Triclinic PdPtSe4O10 from first principles

PdPtSe4O10 was modelled from PtSe2O5 (C2/c; itself made from PdSe2O5 by substitution) by replacing 50% of the Pt by Pd in an ordered pattern.

How was it computed?
Our DFT code relaxed the cell in rVV10, with our DFT code's soft PAW datasets, plane waves to 420 eV, Gaussian smearing of 0.02 eV. That geometry also served for the hybrid HSEsol (VASP).

Computing times, on virtual CPUs of a shared Intel Xeon (Granite Rapids) server
Method | k-points | One run
rVV10 (our DFT code) | 5×5×4 | 3.2 min on 1 CPU
r2SCAN+rVV10 (VASP) | 5×5×4 | not given
HSEsol (VASP) | 3×3×2 | not given
One run is the wall time to compute the 16-atom cell from scratch, at fixed geometry with those k-points, plus any analysis of its bands, orbitals and charges, which differs between methods.

The HSEsol k-mesh misses a band edge, which was reached by a step of 0.10 eV along the rVV10 bands. Spin-orbit coupling is left out of the properties listed below, though the crystal holds Pt. The geometry comes from the rVV10 functional, which tends to make lattice constants too large, by up to about 3%.

Where are the atoms?
The crystal is triclinic (P-1). Its primitive cell in fractional coordinates:
a, b, c = 6.721, 6.746, 7.074 Å; α, β, γ = 105.61°, 104.62°, 50.66°
O 0.6434 0.0905 0.3751
O 0.9004 0.3629 0.1125
O 0.3566 0.9095 0.6249
O 0.0996 0.6371 0.8875
O 0.4555 0.5447 0.2544
O 0.5445 0.4553 0.7456
O 0.0954 0.6416 0.4937
O 0.3631 0.8981 0.0171
O 0.9046 0.3584 0.5063
O 0.6369 0.1019 0.9829
Se 0.2653 0.4498 0.6812
Se 0.5495 0.735 0.8175
Se 0.4505 0.265 0.1825
Se 0.7347 0.5502 0.3188
Pd 0 0 0.5
Pt 0 0 0

What does the calculation predict?
Property | rVV10 | HSEsol
Band gap (eV) | 0.66 | 2.26
Formation energy (eV/atom) | −0.713 | n/a
Volume per atom (Å³) | 14.84 | n/a
Bulk modulus (GPa) | 28 | n/a

In rVV10 the gap is nearly direct; the valence edge is mainly Pt d and Pd d; the conduction edge is mainly Pd d and O p.

What is known of its stability?
At 0 K, rVV10 finds no imaginary vibration at the zone centre.